Relaxed structures: VMo3N4

One point defect at a time was put into VMo3N4: N vacancy (next to 3 Mo and 3 V); H interstitial. The perfect cell has 32 atoms. Its lattice was held, and the atoms relaxed.

VMo3N4 (P-6m2), relaxed in r2SCAN (VASP):
{"group": "P-6m2", "cell": {"a": 2.816, "c": 11.24}, "sites": [["Mo", "1a", 0, 0, 0], ["Mo", "2g", 0, 0, 0.2567], ["N", "2h", "1/3", "2/3", 0.1218], ["N", "2i", "2/3", "1/3", 0.3858], ["V", "1b", 0, 0, 0.5]]}

VMo3N4 (P-6m2), relaxed in PBEsol (Quantum ESPRESSO):
{"group": "P-6m2", "cell": {"a": 2.797, "c": 11.128}, "sites": [["Mo", "1a", 0, 0, 0], ["Mo", "2g", 0, 0, 0.2563], ["N", "2h", "1/3", "2/3", 0.1231], ["N", "2i", "2/3", "1/3", 0.3853], ["V", "1b", 0, 0, 0.5]]}

A neutral N vacancy (next to 3 Mo and 3 V) in VMo3N4 (P-6m2), 32-atom cell, relaxed in r2SCAN (VASP):
{"group": "P3m1", "cell": {"a": 5.633, "c": 11.24}, "sites": [["Mo", "1c", "2/3", "1/3", 0.0009], ["Mo", "1c", "2/3", "1/3", 0.2594], ["Mo", "1c", "2/3", "1/3", 0.7454], ["Mo", "3d", 0.1629, 0.3259, 0.7421], ["Mo", "3d", 0.1667, 0.3334, 0.9995], ["Mo", "3d", 0.1681, 0.3361, 0.2557], ["N", "1a", 0, 0, 0.6052], ["N", "1b", "1/3", "2/3", 0.1244], ["N", "1b", "1/3", "2/3", 0.8756], ["N", "3d", 0.0005, 0.5003, 0.3858], ["N", "3d", 0.0006, 0.5003, 0.6162], ["N", "3d", 0.3321, 0.166, 0.122], ["N", "3d", 0.3339, 0.1669, 0.8778], ["V", "1c", "2/3", "1/3", 0.5019], ["V", "3d", 0.1715, 0.3431, 0.5015]]}

A neutral N vacancy (next to 3 Mo and 3 V) in VMo3N4 (P-6m2), 32-atom cell, relaxed in PBEsol (Quantum ESPRESSO):
{"group": "P3m1", "cell": {"a": 5.593, "c": 11.128}, "sites": [["Mo", "1a", 0, 0, 0.0009], ["Mo", "1a", 0, 0, 0.2588], ["Mo", "1a", 0, 0, 0.7454], ["Mo", "3d", 0.0003, 0.5001, 0.9996], ["Mo", "3d", 0.0045, 0.5023, 0.7427], ["Mo", "3d", 0.502, 0.004, 0.2551], ["N", "1b", "1/3", "2/3", 0.6068], ["N", "1c", "2/3", "1/3", 0.125], ["N", "1c", "2/3", "1/3", 0.8751], ["N", "3d", 0.1664, 0.3328, 0.8767], ["N", "3d", 0.1674, 0.3347, 0.1235], ["N", "3d", 0.334, 0.167, 0.3853], ["N", "3d", 0.3341, 0.167, 0.616], ["V", "1a", 0, 0, 0.5018], ["V", "3d", 0.5043, 0.0087, 0.5015]]}

A neutral H interstitial in VMo3N4 (P-6m2), 32-atom cell, relaxed in r2SCAN (VASP):
{"group": "P-6m2", "cell": {"a": 5.633, "c": 11.24}, "sites": [["H", "1a", 0, 0, 0], ["Mo", "1d", "1/3", "2/3", 0.5], ["Mo", "2h", "1/3", "2/3", 0.2437], ["Mo", "3k", 0.3339, 0.167, 0.5], ["Mo", "6n", 0.3302, 0.1651, 0.2439], ["N", "2g", 0, 0, 0.3784], ["N", "2i", "2/3", "1/3", 0.1151], ["N", "6n", 0.1699, 0.3399, 0.1163], ["N", "6n", 0.5003, 0.0006, 0.3784], ["V", "1c", "1/3", "2/3", 0], ["V", "3j", 0.342, 0.171, 0]]}

A neutral H interstitial in VMo3N4 (P-6m2), 32-atom cell, relaxed in PBEsol (Quantum ESPRESSO):
{"group": "P-6m2", "cell": {"a": 5.593, "c": 11.128}, "sites": [["H", "1a", 0, 0, 0], ["Mo", "1d", "1/3", "2/3", 0.5], ["Mo", "2h", "1/3", "2/3", 0.2441], ["Mo", "3k", 0.3338, 0.1669, 0.5], ["Mo", "6n", 0.3316, 0.1658, 0.2442], ["N", "2g", 0, 0, 0.3772], ["N", "2i", "2/3", "1/3", 0.1155], ["N", "6n", 0.1696, 0.3392, 0.1166], ["N", "6n", 0.5003, 0.0005, 0.3774], ["V", "1c", "1/3", "2/3", 0], ["V", "3j", 0.3419, 0.171, 0]]}
